Computed properties of CoPt2Ni2 (R3m)

The starting structure is that of Ni (Fm-3m), with 1/5 of the Ni replaced by Co and 2/5 of the Ni replaced by Pt in one ordered arrangement.

The geometry is from PBEsol (VASP, 450 eV cutoff) under symmetry constraints. Single-point runs followed with r2SCAN (VASP). Values from the machine-learned potential PET-OMat-S follow a separate relaxation.

Computing times, on virtual CPUs of a shared server
Method | k-points | One run
PBEsol (VASP) | 15×15×15 | 3.2 min on 6 CPUs
r2SCAN (VASP) | 15×15×15 | 8 min on 16 CPUs
PET-OMat-S | n/a | under 1 s on 1 CPU
One run is the wall time to compute the 5-atom cell from scratch, at fixed geometry with those k-points, plus any analysis of its bands, orbitals and charges, which differs between methods.

The density of states is a broadened average over interpolated bands, and can be 20% or more from the value at the Fermi level itself. Bulk CoPt2Ni2 was computed with parallel spins. At its relaxed geometry under PBEsol, one antiparallel start ends about 115 meV per magnetic atom higher, and no other order was tried. The k-mesh alone can make changes of about 3% in the density of states, so its trend here is hardly resolved.

data_CoPt2Ni2
_symmetry_space_group_name_H-M 'R3m'
_symmetry_Int_Tables_number 160
_cell_length_a 2.641
_cell_length_b 2.641
_cell_length_c 31.238
_cell_angle_alpha 90
_cell_angle_beta 90
_cell_angle_gamma 120
loop_
_atom_site_label
_atom_site_fract_x
_atom_site_fract_y
_atom_site_fract_z
Co1 0 0 0.9969
Ni1 0 0 0.6035
Ni2 0 0 0.7999
Pt1 0 0 0.2013
Pt2 0 0 0.3985

Property | PBEsol | PET-OMat-S | r2SCAN
Formation energy (eV/atom) | −0.006 | −0.024 | n/a
Spin moment per atom (μB) | 0.73 | n/a | 0.81
Volume per atom (Å³) | 12.58 | 13.05 | n/a
Bulk modulus (GPa) | n/a | 212 | n/a
Density of states within 0.4 eV of E_F (states/eV per atom) | 1.30 | n/a | 0.93

It has no band gap in PBEsol, and the states at the Fermi level are mainly Ni d, Pt d and Co d.

At 0 K, PET-OMat-S finds no imaginary vibration in a supercell of 80 atoms.